Relaxed structures: Cs2Na3LiAsP

In Cs2Na3LiAsP, every P atom was replaced by Sb or Bi. Each began in the structure of Cs2Na3LiAsP, and the atoms and the lattice relaxed within its symmetry.

Cs2Na3LiAsP (Pm), relaxed in r2SCAN+D3(BJ) (our DFT code):
{"group": "Pm", "cell": {"a": 7.015, "b": 4.866, "c": 7.096, "beta": 91.0}, "sites": [["As", "1b", 0.9997, 0.5, 0.5834], ["Cs", "1a", 0.9954, 0, 0.0083], ["Cs", "1b", 0.5122, 0.5, 0.8405], ["Li", "1b", 0.7029, 0.5, 0.3292], ["Na", "1a", 0.226, 0, 0.5223], ["Na", "1a", 0.7964, 0, 0.5152], ["Na", "1b", 0.3007, 0.5, 0.2991], ["P", "1a", 0.5172, 0, 0.2355]]}

Cs2Na3LiAsP (Pm), relaxed in r2SCANh (our DFT code):
{"group": "Pm", "cell": {"a": 7.106, "b": 4.901, "c": 7.166, "beta": 90.76}, "sites": [["As", "1b", 0.9987, 0.5, 0.5801], ["Cs", "1a", 0.9949, 0, 0.0081], ["Cs", "1b", 0.512, 0.5, 0.8417], ["Li", "1b", 0.7031, 0.5, 0.3306], ["Na", "1a", 0.2222, 0, 0.5191], ["Na", "1a", 0.7972, 0, 0.5129], ["Na", "1b", 0.3048, 0.5, 0.3027], ["P", "1a", 0.5177, 0, 0.2383]]}

Cs2Na3LiAsP (Pm), relaxed in PBEsol+D3 (SIESTA):
{"group": "Pm", "cell": {"a": 6.881, "b": 4.845, "c": 7.016, "beta": 91.07}, "sites": [["As", "1b", 0.5853, 0.5, 0.0005], ["Cs", "1a", 0.0186, 0, 0.9925], ["Cs", "1b", 0.8348, 0.5, 0.5153], ["Li", "1b", 0.3246, 0.5, 0.7011], ["Na", "1a", 0.5178, 0, 0.7966], ["Na", "1a", 0.5297, 0, 0.2297], ["Na", "1b", 0.2926, 0.5, 0.2978], ["P", "1a", 0.23, 0, 0.5169]]}

Cs2Na3LiSbAs (Pm), relaxed in PBEsol (VASP):
{"group": "Pm", "cell": {"a": 7.21, "b": 5.106, "c": 7.362, "beta": 91.11}, "sites": [["As", "1b", 0.997, 0.5, 0.5912], ["Cs", "1a", 0.0008, 0, 0.9966], ["Cs", "1b", 0.5125, 0.5, 0.8259], ["Li", "1b", 0.7195, 0.5, 0.3352], ["Na", "1a", 0.2147, 0, 0.53], ["Na", "1a", 0.8034, 0, 0.5249], ["Na", "1b", 0.2851, 0.5, 0.3089], ["Sb", "1a", 0.5175, 0, 0.2207]]}

Cs2Na3LiSbAs (Pm), relaxed in r2SCAN (our DFT code):
{"group": "Pm", "cell": {"a": 7.336, "b": 5.122, "c": 7.423, "beta": 91.02}, "sites": [["As", "1b", 0.5796, 0.5, 0.9974], ["Cs", "1a", 0.0029, 0, 0.9988], ["Cs", "1b", 0.8209, 0.5, 0.5131], ["Li", "1b", 0.3371, 0.5, 0.7159], ["Na", "1a", 0.5222, 0, 0.8098], ["Na", "1a", 0.5283, 0, 0.2085], ["Na", "1b", 0.3106, 0.5, 0.2909], ["Sb", "1a", 0.2319, 0, 0.5163]]}

Cs2Na3LiSbAs (Pm), relaxed in LDA (our DFT code):
{"group": "Pm", "cell": {"a": 7.092, "b": 5.002, "c": 7.164, "beta": 91.29}, "sites": [["As", "1b", 0.9984, 0.5, 0.5923], ["Cs", "1a", 0, 0, 0.9974], ["Cs", "1b", 0.5125, 0.5, 0.8225], ["Li", "1b", 0.7175, 0.5, 0.3351], ["Na", "1a", 0.2166, 0, 0.5324], ["Na", "1a", 0.806, 0, 0.5255], ["Na", "1b", 0.2829, 0.5, 0.3065], ["Sb", "1a", 0.5167, 0, 0.2217]]}

Cs2Na3LiSbAs (Pm), relaxed in r2SCAN+D3(BJ) (our DFT code):
{"group": "Pm", "cell": {"a": 7.203, "b": 5.077, "c": 7.361, "beta": 91.3}, "sites": [["As", "1b", 0.582, 0.5, 0.9988], ["Cs", "1a", 0.0052, 0, 0.9981], ["Cs", "1b", 0.8167, 0.5, 0.5133], ["Li", "1b", 0.3355, 0.5, 0.7151], ["Na", "1a", 0.5249, 0, 0.8105], ["Na", "1a", 0.5328, 0, 0.2115], ["Na", "1b", 0.306, 0.5, 0.2876], ["Sb", "1a", 0.2303, 0, 0.5157]]}

Cs2Na3LiSbAs (Pm), relaxed in PBEsol+D3 (SIESTA):
{"group": "Pm", "cell": {"a": 6.973, "b": 5.056, "c": 7.348, "beta": 91.48}, "sites": [["As", "1b", 0.5824, 0.5, 0.9996], ["Cs", "1a", 0.0182, 0, 0.9954], ["Cs", "1b", 0.8105, 0.5, 0.5164], ["Li", "1b", 0.3293, 0.5, 0.7136], ["Na", "1a", 0.5284, 0, 0.8093], ["Na", "1a", 0.5425, 0, 0.2168], ["Na", "1b", 0.2989, 0.5, 0.2848], ["Sb", "1a", 0.2232, 0, 0.5145]]}

Cs2Na3LiBiAs (Pm), relaxed in PBEsol (VASP):
{"group": "Pm", "cell": {"a": 7.246, "b": 5.158, "c": 7.434, "beta": 91.19}, "sites": [["As", "1b", 0.9968, 0.5, 0.5926], ["Bi", "1a", 0.5173, 0, 0.2172], ["Cs", "1a", 0.0015, 0, 0.9932], ["Cs", "1b", 0.5116, 0.5, 0.8224], ["Li", "1b", 0.7251, 0.5, 0.3387], ["Na", "1a", 0.2128, 0, 0.5309], ["Na", "1a", 0.8039, 0, 0.5268], ["Na", "1b", 0.2815, 0.5, 0.3117]]}

Cs2Na3LiBiAs (Pm), relaxed in r2SCAN (our DFT code):
{"group": "Pm", "cell": {"a": 7.43, "b": 5.176, "c": 7.447, "beta": 91.06}, "sites": [["As", "1b", 0.5817, 0.5, 0.997], ["Bi", "1a", 0.2276, 0, 0.5162], ["Cs", "1a", 0.9986, 0, 0.9996], ["Cs", "1b", 0.8184, 0.5, 0.512], ["Li", "1b", 0.3403, 0.5, 0.7222], ["Na", "1a", 0.524, 0, 0.8097], ["Na", "1a", 0.5287, 0, 0.2062], ["Na", "1b", 0.3141, 0.5, 0.2876]]}

Cs2Na3LiBiAs (Pm), relaxed in LDA (our DFT code):
{"group": "Pm", "cell": {"a": 7.133, "b": 5.054, "c": 7.232, "beta": 91.32}, "sites": [["As", "1b", 0.998, 0.5, 0.5936], ["Bi", "1a", 0.5167, 0, 0.218], ["Cs", "1a", 0.0008, 0, 0.9943], ["Cs", "1b", 0.5114, 0.5, 0.8188], ["Li", "1b", 0.7236, 0.5, 0.3382], ["Na", "1a", 0.2137, 0, 0.5328], ["Na", "1a", 0.8061, 0, 0.5279], ["Na", "1b", 0.2802, 0.5, 0.3097]]}

Cs2Na3LiBiAs (Pm), relaxed in r2SCAN+D3(BJ) (our DFT code):
{"group": "Pm", "cell": {"a": 7.295, "b": 5.129, "c": 7.385, "beta": 91.3}, "sites": [["As", "1b", 0.5841, 0.5, 0.9983], ["Bi", "1a", 0.226, 0, 0.5157], ["Cs", "1a", 0.0008, 0, 0.999], ["Cs", "1b", 0.8146, 0.5, 0.5122], ["Li", "1b", 0.3386, 0.5, 0.7214], ["Na", "1a", 0.5265, 0, 0.8103], ["Na", "1a", 0.5329, 0, 0.2091], ["Na", "1b", 0.3098, 0.5, 0.2846]]}

Cs2Na3LiBiAs (Pm), relaxed in r2SCANh (our DFT code):
{"group": "Pm", "cell": {"a": 7.396, "b": 5.165, "c": 7.46, "beta": 91.07}, "sites": [["As", "1b", 0.5808, 0.5, 0.9971], ["Bi", "1a", 0.2284, 0, 0.5161], ["Cs", "1a", 0.0001, 0, 0.9993], ["Cs", "1b", 0.8173, 0.5, 0.5123], ["Li", "1b", 0.3401, 0.5, 0.7215], ["Na", "1a", 0.524, 0, 0.8104], ["Na", "1a", 0.5289, 0, 0.2056], ["Na", "1b", 0.3137, 0.5, 0.2883]]}

Cs2Na3LiBiAs (Pm), relaxed in PBEsol+D3 (SIESTA):
{"group": "Pm", "cell": {"a": 7.039, "b": 5.108, "c": 7.395, "beta": 91.48}, "sites": [["As", "1b", 0.584, 0.5, 0.9993], ["Bi", "1a", 0.219, 0, 0.5145], ["Cs", "1a", 0.0157, 0, 0.9963], ["Cs", "1b", 0.8064, 0.5, 0.515], ["Li", "1b", 0.3317, 0.5, 0.7197], ["Na", "1a", 0.5314, 0, 0.8094], ["Na", "1a", 0.5434, 0, 0.2141], ["Na", "1b", 0.3017, 0.5, 0.282]]}
